Relaxed structures: SrRuFeGe2

Films of SrRuFeGe2 with (100) faces were cut to different thicknesses. Each has the bulk's composition, and bare surfaces. The in-plane lattice was held at the bulk's, and all atoms relaxed.

The (100) surface of SrRuFeGe2 (I-4m2), 4.1 Å film, spin-polarized, relaxed in r2SCAN:
10
Lattice="4.0623 0 0 0 11.3571 0 0 0 15.0431" pbc="T T F"
Ge 2.031 1.348 6.222
Ge 2.031 9.903 6.438
Fe 0 2.65 6.563
Sr 2.031 5.813 6.552
Ru 0 8.678 6.985
Ru 2.031 2.999 8.058
Sr 0 0.134 8.491
Fe 2.031 8.329 8.48
Ge 0 4.225 8.605
Ge 0 7.027 8.821

The (100) surface of SrRuFeGe2 (I-4m2), 4.1 Å film, spin-polarized, relaxed in PBEsol:
10
Lattice="4.0873 0 0 0 10.7935 0 0 0 15.0431" pbc="T T F"
Ge 2.044 1.336 6.227
Ge 2.044 9.476 6.357
Sr 2.044 5.44 6.502
Fe 0 2.531 6.782
Ru 0 8.201 6.867
Ru 2.044 2.804 8.176
Fe 2.044 7.928 8.262
Sr 0 0.043 8.542
Ge 0 4.08 8.686
Ge 0 6.733 8.816

The (100) surface of SrRuFeGe2 (I-4m2), 6.1 Å film, spin-polarized, relaxed in r2SCAN:
15
Lattice="4.0623 0 0 0 11.3571 0 0 0 17.0862" pbc="T T F"
Sr 2.031 5.717 6.355
Ge 2.031 9.877 6.39
Ge 2.031 1.498 6.491
Fe 0 2.681 6.84
Ru 0 8.655 6.938
Sr 0 0.011 8.543
Ru 2.031 2.94 8.543
Ge 0 4.375 8.543
Ge 0 6.864 8.543
Fe 2.031 8.453 8.543
Ru 0 8.655 10.148
Fe 0 2.681 10.247
Ge 2.031 1.498 10.596
Sr 2.031 5.717 10.731
Ge 2.031 9.877 10.696

The (100) surface of SrRuFeGe2 (I-4m2), 6.1 Å film, spin-polarized, relaxed in PBEsol:
15
Lattice="4.0873 0 0 0 10.7935 0 0 0 17.0862" pbc="T T F"
Sr 2.044 5.481 6.344
Ge 2.044 1.433 6.441
Ge 2.044 9.367 6.351
Ru 0 8.197 6.791
Fe 0 2.52 6.899
Ru 2.044 2.76 8.543
Ge 0 4.176 8.543
Ge 0 6.628 8.543
Fe 2.044 8.047 8.543
Sr 0 10.742 8.543
Fe 0 2.52 10.187
Ru 0 8.197 10.295
Ge 2.044 1.433 10.645
Sr 2.044 5.481 10.743
Ge 2.044 9.367 10.735

The (100) surface of SrRuFeGe2 (I-4m2), 8.2 Å film, spin-polarized, relaxed in r2SCAN:
20
Lattice="4.0623 0 0 0 11.3571 0 0 0 19.1294" pbc="T T F"
Ge 2.031 9.073 6.054
Ge 2.031 2.152 6.321
Sr 2.031 5.723 6.49
Fe 0 3.028 7.011
Ru 0 8.374 6.974
Sr 0 11.344 7.886
Fe 2.031 8.371 8.571
Ru 2.031 3.035 8.654
Ge 0 4.444 8.927
Ge 0 6.919 8.89
Ge 2.031 1.241 10.239
Ge 2.031 10.123 10.202
Ru 0 8.713 10.476
Fe 0 2.693 10.559
Sr 2.031 5.665 11.243
Fe 2.031 8.707 12.118
Ru 2.031 2.695 12.156
Sr 0 0.045 12.639
Ge 0 7.831 12.808
Ge 0 3.394 13.075

The (100) surface of SrRuFeGe2 (I-4m2), 8.2 Å film, spin-polarized, relaxed in PBEsol:
20
Lattice="4.0873 0 0 0 10.7935 0 0 0 19.1294" pbc="T T F"
Ge 2.044 8.849 6.103
Ge 2.044 1.986 6.232
Sr 2.044 5.43 6.429
Fe 0 2.801 6.946
Ru 0 8.029 6.94
Sr 0 0.004 8.049
Fe 2.044 7.96 8.485
Ru 2.044 2.802 8.555
Ge 0 6.59 8.828
Ge 0 4.121 8.881
Ge 2.044 9.517 10.248
Ge 2.044 1.193 10.301
Fe 0 2.563 10.644
Ru 0 8.199 10.574
Sr 2.044 5.4 11.08
Ru 2.044 2.633 12.19
Fe 2.044 8.197 12.183
Sr 0 0.033 12.7
Ge 0 7.383 12.897
Ge 0 3.452 13.027
